Relaxed structures: Y2ZnPtO6

In Y2ZnPtO6, every Pt atom was replaced by Sn or Hf. Each began in the structure of Y2ZnPtO6, and the atoms and the lattice relaxed within its symmetry.

Y2ZnSnO6 (C2/m), unstable to distortion according to a learned potential, relaxed in PBEsol (VASP):
{"group": "C2/m", "cell": {"a": 9.821, "b": 5.504, "c": 5.434, "beta": 122.65}, "sites": [["O", "4i", 0.2365, 0.5, 0.6017], ["O", "8j", 0.079, 0.2486, 0.8297], ["Sn", "2d", 0, 0.5, 0.5], ["Y", "4i", 0.248, 0.5, 0.2121], ["Zn", "2a", 0, 0, 0]]}

Y2ZnHfO6 (C2/m), unstable to distortion according to a learned potential, relaxed in PBEsol (VASP):
{"group": "C2/m", "cell": {"a": 9.814, "b": 5.521, "c": 5.436, "beta": 122.65}, "sites": [["Hf", "2d", 0, 0.5, 0.5], ["O", "4i", 0.2341, 0.5, 0.5953], ["O", "8j", 0.0789, 0.2492, 0.8297], ["Y", "4i", 0.2477, 0.5, 0.2097], ["Zn", "2a", 0, 0, 0]]}

Y2ZnHfO6 (C2/m), unstable to distortion according to a learned potential, relaxed in r2SCAN (VASP):
{"group": "C2/m", "cell": {"a": 9.841, "b": 5.544, "c": 5.456, "beta": 122.69}, "sites": [["Hf", "2d", 0, 0.5, 0.5], ["O", "4i", 0.2342, 0.5, 0.5967], ["O", "8j", 0.0777, 0.2494, 0.8281], ["Y", "4i", 0.2479, 0.5, 0.2112], ["Zn", "2a", 0, 0, 0]]}

Y2ZnSnO6 (C2/m), held on the lattice of Y2ZnPtO6, relaxed in HSE06 (VASP):
{"group": "C2/m", "cell": {"a": 9.727, "b": 5.405, "c": 5.415, "beta": 123.52}, "sites": [["O", "4i", 0.2382, 0.5, 0.6068], ["O", "8j", 0.077, 0.2488, 0.8262], ["Sn", "2d", 0, 0.5, 0.5], ["Y", "4i", 0.2487, 0.5, 0.217], ["Zn", "2a", 0, 0, 0]]}

Y2ZnSnO6 (C2/m), held on the lattice of Y2ZnPtO6, relaxed in PBEsol (VASP):
{"group": "C2/m", "cell": {"a": 9.668, "b": 5.353, "c": 5.435, "beta": 123.47}, "sites": [["O", "4i", 0.2415, 0.5, 0.6115], ["O", "8j", 0.0772, 0.2478, 0.8277], ["Sn", "2d", 0, 0.5, 0.5], ["Y", "4i", 0.2474, 0.5, 0.2174], ["Zn", "2a", 0, 0, 0]]}

Y2ZnSnO6 (C2/m), held on the lattice of Y2ZnPtO6, relaxed in r2SCAN (VASP):
{"group": "C2/m", "cell": {"a": 9.689, "b": 5.393, "c": 5.457, "beta": 123.56}, "sites": [["O", "4i", 0.2408, 0.5, 0.6115], ["O", "8j", 0.0755, 0.2484, 0.8252], ["Sn", "2d", 0, 0.5, 0.5], ["Y", "4i", 0.2477, 0.5, 0.2182], ["Zn", "2a", 0, 0, 0]]}
